Relaxed structures: Fe7Mo6

In Fe7Mo6, every Mo atom was replaced by V, Cr or Re. Each began in the structure of Fe7Mo6, and the atoms and the lattice relaxed within its symmetry.

Fe7Mo6 (R-3m), spin-polarized, relaxed in PBEsol (doubtful):
{"group": "R-3m", "cell": {"a": 4.684, "c": 25.49}, "sites": [["Fe", "3a", 0, 0, 0], ["Fe", "18h", 0.0034, 0.5017, 0.409], ["Mo", "6c", 0, 0, 0.1649], ["Mo", "6c", 0, 0, 0.3486], ["Mo", "6c", 0, 0, 0.4512]]}

Fe7Mo6 (R-3m), spin-polarized, relaxed in HSE06 (doubtful):
{"group": "R-3m", "cell": {"a": 4.862, "c": 26.323}, "sites": [["Fe", "3a", 0, 0, 0], ["Fe", "18h", 0.0021, 0.501, 0.4093], ["Mo", "6c", 0, 0, 0.1679], ["Mo", "6c", 0, 0, 0.3508], ["Mo", "6c", 0, 0, 0.455]]}

Fe7V6 (R-3m), spin-polarized, relaxed in PBEsol (doubtful):
{"group": "R-3m", "cell": {"a": 4.586, "c": 24.529}, "sites": [["Fe", "3a", 0, 0, 0], ["Fe", "18h", 0.0059, 0.5029, 0.4095], ["V", "6c", 0, 0, 0.1657], ["V", "6c", 0, 0, 0.3509], ["V", "6c", 0, 0, 0.4535]]}

Fe7Re6 (R-3m), spin-polarized, relaxed in HSE06 (doubtful):
{"group": "R-3m", "cell": {"a": 4.744, "c": 26.347}, "sites": [["Fe", "3a", 0, 0, 0], ["Fe", "18h", 0.0025, 0.5012, 0.4096], ["Re", "6c", 0, 0, 0.1669], ["Re", "6c", 0, 0, 0.3494], ["Re", "6c", 0, 0, 0.4531]]}

Fe7Cr6 (R-3m), held on the lattice of Fe7Mo6, spin-polarized, relaxed in PBEsol (doubtful):
{"group": "R-3m", "cell": {"a": 4.684, "c": 25.49}, "sites": [["Cr", "6c", 0, 0, 0.1661], ["Cr", "6c", 0, 0, 0.349], ["Cr", "6c", 0, 0, 0.4513], ["Fe", "3a", 0, 0, 0], ["Fe", "18h", 0.0017, 0.5009, 0.4127]]}
